CuMnO2 (R-3m)

This crystal was modelled from CuFeO2 (R-3m) by replacing Fe by Mn.

The geometry is from r2SCAN (VASP, 520 eV cutoff) under symmetry constraints. Values from PBEsol (VASP) and the machine-learned potential SevenNet-0 follow a separate relaxation.

Computing times, on virtual CPUs of a shared Intel Xeon server
Method | k-points | One run
r2SCAN (VASP) | 17×17×17 | not given
r2SCAN (GPAW) | 17×17×17 | 29 min on 8 CPUs
PBEsol (VASP) | 17×17×17 | not given
SCAN (VASP) | 17×17×17 | not given
MS0 (VASP) | 17×17×17 | not given
HSE06 (VASP) | 9×9×9 | not given
SevenNet-0 | n/a | under 1 s on 1 CPU
PBEsol+DMFT (w2dynamics) | 18×18×18 | not given
One run is the wall time to compute the 4-atom cell from scratch, at fixed geometry with those k-points, plus any analysis of its bands, orbitals and charges, which differs between methods. DMFT's k-points and times are for primitive cells, which can have fewer atoms, and one run covers its bands and all the iterations of its loop.

A machine-learned potential finds that this structure, once disturbed, distorts and gains at least 31 meV per atom. The formation energy's elemental references include antiferromagnetic fcc Mn. The Fermi velocity is from interpolated bands, which at times puts it 10 to 20% too low. The density of states is a broadened average over interpolated bands, and can be 20% or more from the value at the Fermi level itself. Bulk CuMnO2 was computed with parallel spins. At its relaxed geometry under PBEsol, the lower of two antiparallel starts ends within 15 meV per magnetic atom, so the true order is left open.

Property | r2SCAN | PBEsol | SevenNet-0
Formation energy (eV/atom) | −1.515 | −1.209 | n/a
Spin moment per atom (μB) | 1.00 | 1.00 | n/a
Volume per atom (Å³) | 11.45 | 11.21 | 12.15
Density of states at E_F (states/eV per atom) | 0.40 | 0.46 | n/a
Mean Fermi velocity (10⁵ m/s) | 2.1 | 1.9 | n/a

It has no band gap in r2SCAN, and the states at the Fermi level are mainly Mn d and O p. Dynamical mean-field theory (PBEsol+DMFT in w2dynamics; U = 6.8 eV and J = 0.76 eV on Mn d; a static U of 8 eV on O p) describes the paramagnet at 600 K. Such results depend on U and J, and a gap is typically 0.6 eV off. The paramagnet is an insulator, whose states are 56% Mn d just below the gap and 69% just above. It has a gap of about 0.5 eV and unscreened d moments of up to 3.9 μB.

A sample of this composition has been made, with a cell that fits P-1 (Lawler et al., 2021).

At 0 K, SevenNet-0 finds it unstable, with imaginary vibration at the zone centre (down to 139i cm⁻¹).

The crystal is trigonal, R-3m (No. 166, hexagonal axes), with a = 3.060 Å, c = 16.953 Å. Its sites are O 6c (0, 0, 0.1078); Mn 3b (0, 0, 1/2); Cu 3a (0, 0, 0).